Relaxed structures: PbSe

In a sheet of PbSe, a fraction x of the Se atoms was replaced by S. Every composition used one cell of 8 atoms with 4 of these sites, and the atoms and the in-plane lattice relaxed.

A sheet of Pb4Se3S, relaxed in PBEsol (VASP):
8
Lattice="4.2926 -4.2927 0 4.2926 4.2927 0 0 0 15.7924" pbc="T T F"
Se 3.219 -2.403 6.489
Pb 1.073 -0.256 6.542
Pb 5.366 -0.256 6.536
Se 3.219 1.89 6.489
S 1.073 -0.256 9.208
Pb 3.219 -2.403 9.28
Se 5.366 -0.256 9.346
Pb 3.219 1.89 9.28

A sheet of Pb2SeS, relaxed in PBEsol (VASP):
8
Lattice="4.2563 -4.256 0 4.2556 4.2553 0 0 0 15.7595" pbc="T T F"
Se 3.192 -2.382 6.453
Pb 1.064 -0.254 6.507
Pb 5.32 -0.254 6.503
S 3.192 1.874 6.592
S 1.064 -0.254 9.167
Pb 3.192 -2.382 9.257
Se 5.32 -0.254 9.307
Pb 3.192 1.874 9.252

A sheet of Pb4SeS3, relaxed in PBEsol (VASP):
8
Lattice="4.2157 -4.2155 0 4.2157 4.2155 0 0 0 15.7265" pbc="T T F"
Pb 1.054 -0.252 6.493
Pb 5.27 -0.252 6.493
Se 3.162 1.856 6.466
S 3.162 -2.359 6.605
S 1.054 -0.252 9.164
S 5.27 -0.252 9.164
Pb 3.162 -2.359 9.258
Pb 3.162 1.856 9.263

A sheet of PbS, relaxed in PBEsol (VASP):
8
Lattice="4.1701 -4.1701 0 4.1701 4.1701 0 0 0 15.6936" pbc="T T F"
Pb 1.043 -0.249 6.448
Pb 5.213 -0.249 6.448
S 3.128 -2.334 6.581
S 3.128 1.836 6.581
S 1.043 -0.249 9.113
S 5.213 -0.249 9.113
Pb 3.128 -2.334 9.245
Pb 3.128 1.836 9.245
